Relaxed structures: ScHfN

Hydrostatic pressure was applied to ScHfN. The atoms and the lattice relaxed at each pressure.

ScHfN (P-6m2), relaxed in OFR2 (VASP):
{"group": "P-6m2", "cell": {"a": 3.147, "c": 10.621}, "sites": [["Hf", "1c", "1/3", "2/3", 0], ["Hf", "1d", "1/3", "2/3", 0.5], ["N", "2i", "2/3", "1/3", 0.1285], ["Sc", "2g", 0, 0, 0.2419]]}

ScHfN (P-6m2), at 2.5 GPa, relaxed in r2SCAN (VASP):
{"group": "P-6m2", "cell": {"a": 3.146, "c": 10.61}, "sites": [["Hf", "1c", "1/3", "2/3", 0], ["Hf", "1d", "1/3", "2/3", 0.5], ["N", "2i", "2/3", "1/3", 0.1286], ["Sc", "2g", 0, 0, 0.2429]]}

ScHfN (P-6m2), at 2.5 GPa, relaxed in PBEsol (VASP):
{"group": "P-6m2", "cell": {"a": 3.121, "c": 10.51}, "sites": [["Hf", "1c", "1/3", "2/3", 0], ["Hf", "1d", "1/3", "2/3", 0.5], ["N", "2i", "2/3", "1/3", 0.1291], ["Sc", "2g", 0, 0, 0.243]]}

ScHfN (P-6m2), at 2.5 GPa, relaxed in OFR2 (VASP):
{"group": "P-6m2", "cell": {"a": 3.131, "c": 10.543}, "sites": [["Hf", "1c", "1/3", "2/3", 0], ["Hf", "1d", "1/3", "2/3", 0.5], ["N", "2i", "2/3", "1/3", 0.1292], ["Sc", "2g", 0, 0, 0.2433]]}

ScHfN (P-6m2), at 5 GPa, relaxed in r2SCAN (VASP):
{"group": "P-6m2", "cell": {"a": 3.131, "c": 10.536}, "sites": [["Hf", "1c", "1/3", "2/3", 0], ["Hf", "1d", "1/3", "2/3", 0.5], ["N", "2i", "2/3", "1/3", 0.1291], ["Sc", "2g", 0, 0, 0.2443]]}

ScHfN (P-6m2), at 5 GPa, relaxed in PBEsol (VASP):
{"group": "P-6m2", "cell": {"a": 3.106, "c": 10.437}, "sites": [["Hf", "1c", "1/3", "2/3", 0], ["Hf", "1d", "1/3", "2/3", 0.5], ["N", "2i", "2/3", "1/3", 0.1297], ["Sc", "2g", 0, 0, 0.2444]]}

ScHfN (P-6m2), at 5 GPa, relaxed in OFR2 (VASP):
{"group": "P-6m2", "cell": {"a": 3.117, "c": 10.471}, "sites": [["Hf", "1c", "1/3", "2/3", 0], ["Hf", "1d", "1/3", "2/3", 0.5], ["N", "2i", "2/3", "1/3", 0.1298], ["Sc", "2g", 0, 0, 0.2447]]}

ScHfN (P-6m2), at 7.5 GPa, relaxed in r2SCAN (VASP):
{"group": "P-6m2", "cell": {"a": 3.117, "c": 10.469}, "sites": [["Hf", "1c", "1/3", "2/3", 0], ["Hf", "1d", "1/3", "2/3", 0.5], ["N", "2i", "2/3", "1/3", 0.1297], ["Sc", "2g", 0, 0, 0.2455]]}

ScHfN (P-6m2), at 7.5 GPa, relaxed in PBEsol (VASP):
{"group": "P-6m2", "cell": {"a": 3.093, "c": 10.371}, "sites": [["Hf", "1c", "1/3", "2/3", 0], ["Hf", "1d", "1/3", "2/3", 0.5], ["N", "2i", "2/3", "1/3", 0.1303], ["Sc", "2g", 0, 0, 0.2456]]}

ScHfN (P-6m2), at 7.5 GPa, relaxed in OFR2 (VASP):
{"group": "P-6m2", "cell": {"a": 3.103, "c": 10.405}, "sites": [["Hf", "1c", "1/3", "2/3", 0], ["Hf", "1d", "1/3", "2/3", 0.5], ["N", "2i", "2/3", "1/3", 0.1303], ["Sc", "2g", 0, 0, 0.2459]]}

ScHfN (P-6m2), at 10 GPa, relaxed in r2SCAN (VASP):
{"group": "P-6m2", "cell": {"a": 3.104, "c": 10.406}, "sites": [["Hf", "1c", "1/3", "2/3", 0], ["Hf", "1d", "1/3", "2/3", 0.5], ["N", "2i", "2/3", "1/3", 0.1302], ["Sc", "2g", 0, 0, 0.2467]]}

ScHfN (P-6m2), at 10 GPa, relaxed in PBEsol (VASP):
{"group": "P-6m2", "cell": {"a": 3.079, "c": 10.309}, "sites": [["Hf", "1c", "1/3", "2/3", 0], ["Hf", "1d", "1/3", "2/3", 0.5], ["N", "2i", "2/3", "1/3", 0.1308], ["Sc", "2g", 0, 0, 0.2468]]}

ScHfN (P-6m2), at 10 GPa, relaxed in OFR2 (VASP):
{"group": "P-6m2", "cell": {"a": 3.09, "c": 10.344}, "sites": [["Hf", "1c", "1/3", "2/3", 0], ["Hf", "1d", "1/3", "2/3", 0.5], ["N", "2i", "2/3", "1/3", 0.1308], ["Sc", "2g", 0, 0, 0.247]]}
